Computed properties of Sc2PtGa (P4/mmm)

Sc2PtGa was modelled from Sc2CoGa (P4/mmm) by replacing Co by Pt.

How was it computed?
r2SCAN: meta-GGA DFT (VASP), gave the structure
HSE06: hybrid DFT (VASP), at the r2SCAN geometry
PBEsol: plane-wave DFT (VASP), relaxed for itself
MACE-MPA-0: machine-learned potential, relaxed for itself

Computing times, on virtual CPUs of a shared Intel Xeon server
Method | k-points | One run
r2SCAN (VASP) | 12×12×6 | 2.6 min on 2 CPUs
PBEsol (VASP) | 12×12×6 | 87 s on 1 CPU
r2SCAN+rVV10 (VASP) | 12×12×6 | 3.6 min on 2 CPUs
MS-B86bl (VASP) | 12×12×6 | 3.3 min on 2 CPUs
HSE06 (VASP) | 10×10×6 | 10 min on 16 CPUs
MACE-MPA-0 | n/a | under 1 s on 1 CPU
One run is the wall time to compute the 4-atom cell from scratch, at fixed geometry with those k-points, plus any analysis of its bands, orbitals and charges, which differs between methods. HSE06 (VASP) takes its exact exchange from every second k-point along each axis.

HSE06 tends to make a metal's bands too wide and its moments too large, so a GGA is often nearer to measurement. The density of states is a broadened average over interpolated bands, and can be 20% or more from the value at the Fermi level itself.

Where are the atoms?
Tetragonal, P4/mmm (No. 123), with a = 3.358 Å, c = 6.472 Å
Sc 2g (0, 0, 0.242)
Pt 1c (1/2, 1/2, 0)
Ga 1d (1/2, 1/2, 1/2)

What does the calculation predict?
Property | Method and value
Formation energy (eV/atom) | r2SCAN gives −1.009, PBEsol gives −0.942, MACE-MPA-0 gives −0.924
Volume per atom (Å³) | r2SCAN gives 18.25, PBEsol gives 17.74, MACE-MPA-0 gives 18.46
Bulk modulus (GPa) | r2SCAN gives 110, PBEsol gives 112, MACE-MPA-0 gives 93
Density of states at E_F (states/eV per atom) | r2SCAN gives 0.40, HSE06 gives 0.31, PBEsol gives 0.48
Shear modulus (GPa) | r2SCAN gives 46, PBEsol gives 47, MACE-MPA-0 gives 39
Debye temperature from elasticity (K) | r2SCAN gives 304, PBEsol gives 305, MACE-MPA-0 gives 277
Highest phonon at Γ (cm⁻¹) | PBEsol gives 282, MACE-MPA-0 gives 211

It has no band gap in r2SCAN. It has none in HSE06 either.

What is known of its stability?
At 0 K, PBEsol finds no imaginary vibration at the zone centre, though MACE-MPA-0 finds it unstable, with imaginary vibration in a supercell of 16 atoms (down to 40i cm⁻¹).